Relaxed structures: In2AlGaO6

Biaxial strain was applied to In2AlGaO6 in the (0001) plane. Positive strain is tensile. The atoms and the rest of the lattice relaxed, so that the only stress is the imposed one.

In2AlGaO6 (R3), relaxed in PBE (VASP):
{"group": "R3", "cell": {"a": 5.265, "c": 13.796}, "sites": [["Al", "3a", 0, 0, 0.149], ["Ga", "3a", 0, 0, 0.6454], ["In", "3a", 0, 0, 0.367], ["In", "3a", 0, 0, 0.8641], ["O", "9b", 0.0054, 0.3891, 0.414], ["O", "9b", 0.0223, 0.6252, 0.9108]]}

In2AlGaO6 (R3), relaxed in revPBE (SIESTA):
{"group": "R3", "cell": {"a": 5.317, "c": 13.857}, "sites": [["Al", "3a", 0, 0, 0.149], ["Ga", "3a", 0, 0, 0.6453], ["In", "3a", 0, 0, 0.3688], ["In", "3a", 0, 0, 0.8656], ["O", "9b", 0.0055, 0.391, 0.4136], ["O", "9b", 0.0234, 0.624, 0.9102]]}

In2AlGaO6 (R3), -1% biaxial strain in the (0001) plane, relaxed in PBE (VASP):
{"group": "R3", "cell": {"a": 5.212, "c": 13.9}, "sites": [["Al", "3a", 0, 0, 0.1495], ["Ga", "3a", 0, 0, 0.6461], ["In", "3a", 0, 0, 0.3664], ["In", "3a", 0, 0, 0.8635], ["O", "9b", 0.0053, 0.3898, 0.4141], ["O", "9b", 0.0219, 0.6242, 0.9108]]}

In2AlGaO6 (R3), -1% biaxial strain in the (0001) plane, relaxed in revPBE (SIESTA):
{"group": "R3", "cell": {"a": 5.263, "c": 13.959}, "sites": [["Al", "3a", 0, 0, 0.8505], ["Ga", "3a", 0, 0, 0.3542], ["In", "3a", 0, 0, 0.135], ["In", "3a", 0, 0, 0.6318], ["O", "9b", 0.0585, 0.3386, 0.9197], ["O", "9b", 0.0668, 0.7105, 0.4231]]}

In2AlGaO6 (R3), -2% biaxial strain in the (0001) plane, relaxed in PBE (VASP):
{"group": "R3", "cell": {"a": 5.16, "c": 14.009}, "sites": [["Al", "3a", 0, 0, 0.1501], ["Ga", "3a", 0, 0, 0.6469], ["In", "3a", 0, 0, 0.3657], ["In", "3a", 0, 0, 0.863], ["O", "9b", 0.005, 0.3904, 0.4141], ["O", "9b", 0.0214, 0.6232, 0.9107]]}

In2AlGaO6 (R3), -2% biaxial strain in the (0001) plane, relaxed in revPBE (SIESTA):
{"group": "R3", "cell": {"a": 5.21, "c": 14.061}, "sites": [["Al", "3a", 0, 0, 0.85], ["Ga", "3a", 0, 0, 0.3535], ["In", "3a", 0, 0, 0.1355], ["In", "3a", 0, 0, 0.6325], ["O", "9b", 0.059, 0.3384, 0.9197], ["O", "9b", 0.0672, 0.7115, 0.4232]]}

In2AlGaO6 (R3), -3% biaxial strain in the (0001) plane, relaxed in PBE (VASP):
{"group": "R3", "cell": {"a": 5.107, "c": 14.123}, "sites": [["Al", "3a", 0, 0, 0.1506], ["Ga", "3a", 0, 0, 0.6477], ["In", "3a", 0, 0, 0.3649], ["In", "3a", 0, 0, 0.8623], ["O", "9b", 0.0047, 0.3909, 0.4142], ["O", "9b", 0.0208, 0.6221, 0.9107]]}

In2AlGaO6 (R3), -3% biaxial strain in the (0001) plane, relaxed in revPBE (SIESTA):
{"group": "R3", "cell": {"a": 5.157, "c": 14.169}, "sites": [["Al", "3a", 0, 0, 0.1505], ["Ga", "3a", 0, 0, 0.6473], ["In", "3a", 0, 0, 0.3668], ["In", "3a", 0, 0, 0.8639], ["O", "9b", 0.0047, 0.393, 0.4137], ["O", "9b", 0.0218, 0.6208, 0.9101]]}

In2AlGaO6 (R3), -3% biaxial strain in the (0001) plane, other dimensions held, relaxed in PBE (VASP):
{"group": "R3", "cell": {"a": 5.107, "c": 13.796}, "sites": [["Al", "3a", 0, 0, 0.1503], ["Ga", "3a", 0, 0, 0.6476], ["In", "3a", 0, 0, 0.3672], ["In", "3a", 0, 0, 0.8649], ["O", "9b", 0.0047, 0.3925, 0.4133], ["O", "9b", 0.0208, 0.6207, 0.91]]}

In2AlGaO6 (R3), -3% biaxial strain in the (0001) plane, other dimensions held, relaxed in revPBE (SIESTA):
{"group": "R3", "cell": {"a": 5.157, "c": 13.856}, "sites": [["Al", "3a", 0, 0, 0.1502], ["Ga", "3a", 0, 0, 0.6472], ["In", "3a", 0, 0, 0.3691], ["In", "3a", 0, 0, 0.8664], ["O", "9b", 0.0046, 0.3943, 0.4129], ["O", "9b", 0.0217, 0.6193, 0.9095]]}
